Relaxed structures: MgPt6Ga

In MgPt6Ga, every Pt atom was replaced by Ni or Pd. Each began in the structure of MgPt6Ga, and the atoms and the lattice relaxed within its symmetry.

MgPt6Ga (P4/mmm), relaxed in HSE06 (our DFT code):
{"group": "P4/mmm", "cell": {"a": 3.911, "c": 7.801}, "sites": [["Ga", "1b", 0, 0, 0.5], ["Mg", "1a", 0, 0, 0], ["Pt", "1c", 0.5, 0.5, 0], ["Pt", "1d", 0.5, 0.5, 0.5], ["Pt", "4i", 0, 0.5, 0.2526]]}

MgNi6Ga (P4/mmm), spin-polarized, relaxed in r2SCAN (GPAW):
{"group": "P4/mmm", "cell": {"a": 3.584, "c": 7.12}, "sites": [["Ga", "1b", 0, 0, 0.5], ["Mg", "1a", 0, 0, 0], ["Ni", "1c", 0.5, 0.5, 0], ["Ni", "1d", 0.5, 0.5, 0.5], ["Ni", "4i", 0, 0.5, 0.2579]]}

MgNi6Ga (P4/mmm), spin-polarized, relaxed in HSE06 (our DFT code):
{"group": "P4/mmm", "cell": {"a": 3.607, "c": 7.139}, "sites": [["Ga", "1b", 0, 0, 0.5], ["Mg", "1a", 0, 0, 0], ["Ni", "1c", 0.5, 0.5, 0], ["Ni", "1d", 0.5, 0.5, 0.5], ["Ni", "4i", 0, 0.5, 0.2582]]}

MgPd6Ga (P4/mmm), relaxed in r2SCAN (GPAW):
{"group": "P4/mmm", "cell": {"a": 3.927, "c": 7.791}, "sites": [["Ga", "1b", 0, 0, 0.5], ["Mg", "1a", 0, 0, 0], ["Pd", "1c", 0.5, 0.5, 0], ["Pd", "1d", 0.5, 0.5, 0.5], ["Pd", "4i", 0, 0.5, 0.2567]]}

MgPd6Ga (P4/mmm), relaxed in HSE06 (our DFT code):
{"group": "P4/mmm", "cell": {"a": 3.981, "c": 7.583}, "sites": [["Ga", "1b", 0, 0, 0.5], ["Mg", "1a", 0, 0, 0], ["Pd", "1c", 0.5, 0.5, 0], ["Pd", "1d", 0.5, 0.5, 0.5], ["Pd", "4i", 0, 0.5, 0.2583]]}

MgNi6Ga (P4/mmm), held on the lattice of MgPt6Ga, spin-polarized, relaxed in PBEsol (our DFT code):
{"group": "P4/mmm", "cell": {"a": 3.901, "c": 7.796}, "sites": [["Ga", "1b", 0, 0, 0.5], ["Mg", "1a", 0, 0, 0], ["Ni", "1c", 0.5, 0.5, 0], ["Ni", "1d", 0.5, 0.5, 0.5], ["Ni", "4i", 0, 0.5, 0.277]]}

MgNi6Ga (P4/mmm), held on the lattice of MgPt6Ga, spin-polarized, relaxed in r2SCAN (GPAW):
{"group": "P4/mmm", "cell": {"a": 3.929, "c": 7.84}, "sites": [["Ga", "1b", 0, 0, 0.5], ["Mg", "1a", 0, 0, 0], ["Ni", "1c", 0.5, 0.5, 0], ["Ni", "1d", 0.5, 0.5, 0.5], ["Ni", "4i", 0, 0.5, 0.2762]]}

MgNi6Ga (P4/mmm), held on the lattice of MgPt6Ga, spin-polarized, relaxed in HSE06 (our DFT code) (doubtful):
{"group": "P4/mmm", "cell": {"a": 3.912, "c": 7.797}, "sites": [["Ga", "1b", 0, 0, 0.5], ["Mg", "1a", 0, 0, 0], ["Ni", "1c", 0.5, 0.5, 0], ["Ni", "1d", 0.5, 0.5, 0.5], ["Ni", "4i", 0, 0.5, 0.2705]]}
